Relaxed structures: BaSiP2O8

Biaxial strain was applied to BaSiP2O8 in the (001) plane. Positive strain is tensile. The atoms and the rest of the lattice relaxed, so that the only stress is the imposed one.

BaSiP2O8 (C2/m), relaxed in PBEsol (VASP):
{"group": "C2/m", "cell": {"a": 7.911, "b": 4.98, "c": 7.598, "beta": 94.57}, "sites": [["Ba", "2a", 0, 0, 0], ["O", "4i", 0.1804, 0.5, 0.1157], ["O", "4i", 0.2174, 0, 0.5522], ["O", "8j", 0.023, 0.247, 0.3323], ["P", "4i", 0.1346, 0.5, 0.3066], ["Si", "2c", 0, 0, 0.5]]}

BaSiP2O8 (C2/m), -0.8% biaxial strain in the (001) plane, relaxed in HSE06 (VASP):
{"group": "C2/m", "cell": {"a": 7.903, "b": 4.914, "c": 7.695, "beta": 94.39}, "sites": [["Ba", "2a", 0, 0, 0], ["O", "4i", 0.1808, 0.5, 0.1215], ["O", "4i", 0.2152, 0, 0.5561], ["O", "8j", 0.0263, 0.2473, 0.3357], ["P", "4i", 0.1364, 0.5, 0.3089], ["Si", "2c", 0, 0, 0.5]]}

BaSiP2O8 (C2/m), -0.8% biaxial strain in the (001) plane, relaxed in PBEsol (VASP):
{"group": "C2/m", "cell": {"a": 7.849, "b": 4.94, "c": 7.63, "beta": 94.8}, "sites": [["Ba", "2a", 0, 0, 0], ["O", "4i", 0.1806, 0.5, 0.1174], ["O", "4i", 0.2191, 0, 0.5501], ["O", "8j", 0.0204, 0.2464, 0.3318], ["P", "4i", 0.1335, 0.5, 0.307], ["Si", "2c", 0, 0, 0.5]]}

BaSiP2O8 (C2/m), -0.8% biaxial strain in the (001) plane, relaxed in r2SCAN (VASP):
{"group": "C2/m", "cell": {"a": 7.836, "b": 4.929, "c": 7.682, "beta": 94.93}, "sites": [["Ba", "2a", 0, 0, 0], ["O", "4i", 0.1799, 0.5, 0.1221], ["O", "4i", 0.2185, 0, 0.5513], ["O", "8j", 0.0214, 0.2475, 0.3343], ["P", "4i", 0.1333, 0.5, 0.3092], ["Si", "2c", 0, 0, 0.5]]}

BaSiP2O8 (C2/m), -1.6% biaxial strain in the (001) plane, relaxed in HSE06 (VASP):
{"group": "C2/m", "cell": {"a": 7.839, "b": 4.875, "c": 7.73, "beta": 94.6}, "sites": [["Ba", "2a", 0, 0, 0], ["O", "4i", 0.1811, 0.5, 0.1232], ["O", "4i", 0.2169, 0, 0.5539], ["O", "8j", 0.0238, 0.2466, 0.3352], ["P", "4i", 0.1354, 0.5, 0.3093], ["Si", "2c", 0, 0, 0.5]]}

BaSiP2O8 (C2/m), -1.6% biaxial strain in the (001) plane, relaxed in PBEsol (VASP):
{"group": "C2/m", "cell": {"a": 7.785, "b": 4.9, "c": 7.663, "beta": 95.03}, "sites": [["Ba", "2a", 0, 0, 0], ["O", "4i", 0.1807, 0.5, 0.119], ["O", "4i", 0.2208, 0, 0.5481], ["O", "8j", 0.0179, 0.2458, 0.3314], ["P", "4i", 0.1324, 0.5, 0.3074], ["Si", "2c", 0, 0, 0.5]]}

BaSiP2O8 (C2/m), -1.6% biaxial strain in the (001) plane, relaxed in r2SCAN (VASP):
{"group": "C2/m", "cell": {"a": 7.773, "b": 4.889, "c": 7.715, "beta": 95.15}, "sites": [["Ba", "2a", 0, 0, 0], ["O", "4i", 0.18, 0.5, 0.1237], ["O", "4i", 0.2202, 0, 0.5494], ["O", "8j", 0.0189, 0.2468, 0.3338], ["P", "4i", 0.1322, 0.5, 0.3096], ["Si", "2c", 0, 0, 0.5]]}

BaSiP2O8 (C2/m), -2.4% biaxial strain in the (001) plane, relaxed in HSE06 (VASP):
{"group": "C2/m", "cell": {"a": 7.775, "b": 4.835, "c": 7.763, "beta": 94.83}, "sites": [["Ba", "2a", 0, 0, 0], ["O", "4i", 0.1813, 0.5, 0.1248], ["O", "4i", 0.2185, 0, 0.5518], ["O", "8j", 0.0212, 0.246, 0.3347], ["P", "4i", 0.1343, 0.5, 0.3097], ["Si", "2c", 0, 0, 0.5]]}

BaSiP2O8 (C2/m), -2.4% biaxial strain in the (001) plane, relaxed in PBEsol (VASP):
{"group": "C2/m", "cell": {"a": 7.722, "b": 4.86, "c": 7.697, "beta": 95.25}, "sites": [["Ba", "2a", 0, 0, 0], ["O", "4i", 0.1808, 0.5, 0.1206], ["O", "4i", 0.2224, 0, 0.5462], ["O", "8j", 0.0155, 0.2452, 0.3309], ["P", "4i", 0.1314, 0.5, 0.3078], ["Si", "2c", 0, 0, 0.5]]}

BaSiP2O8 (C2/m), -2.4% biaxial strain in the (001) plane, relaxed in r2SCAN (VASP):
{"group": "C2/m", "cell": {"a": 7.71, "b": 4.849, "c": 7.749, "beta": 95.36}, "sites": [["Ba", "2a", 0, 0, 0], ["O", "4i", 0.1802, 0.5, 0.1252], ["O", "4i", 0.2217, 0, 0.5476], ["O", "8j", 0.0165, 0.2462, 0.3334], ["P", "4i", 0.1312, 0.5, 0.3099], ["Si", "2c", 0, 0, 0.5]]}

BaSiP2O8 (C2/m), -2.4% biaxial strain in the (001) plane, other dimensions held, relaxed in HSE06 (VASP):
{"group": "C2/m", "cell": {"a": 7.775, "b": 4.835, "c": 7.664, "beta": 94.02}, "sites": [["Ba", "2a", 0, 0, 0], ["O", "4i", 0.1835, 0.5, 0.1211], ["O", "4i", 0.2185, 0, 0.552], ["O", "8j", 0.0225, 0.2461, 0.3339], ["P", "4i", 0.1358, 0.5, 0.3084], ["Si", "2c", 0, 0, 0.5]]}

BaSiP2O8 (C2/m), -2.4% biaxial strain in the (001) plane, other dimensions held, relaxed in PBEsol (VASP):
{"group": "C2/m", "cell": {"a": 7.722, "b": 4.86, "c": 7.597, "beta": 94.45}, "sites": [["Ba", "2a", 0, 0, 0], ["O", "4i", 0.1827, 0.5, 0.117], ["O", "4i", 0.2225, 0, 0.5462], ["O", "8j", 0.0166, 0.2454, 0.3302], ["P", "4i", 0.1328, 0.5, 0.3067], ["Si", "2c", 0, 0, 0.5]]}

BaSiP2O8 (C2/m), -2.4% biaxial strain in the (001) plane, other dimensions held, relaxed in r2SCAN (VASP):
{"group": "C2/m", "cell": {"a": 7.71, "b": 4.849, "c": 7.648, "beta": 94.59}, "sites": [["Ba", "2a", 0, 0, 0], ["O", "4i", 0.1821, 0.5, 0.1216], ["O", "4i", 0.2218, 0, 0.5475], ["O", "8j", 0.0176, 0.2464, 0.3326], ["P", "4i", 0.1326, 0.5, 0.3088], ["Si", "2c", 0, 0, 0.5]]}
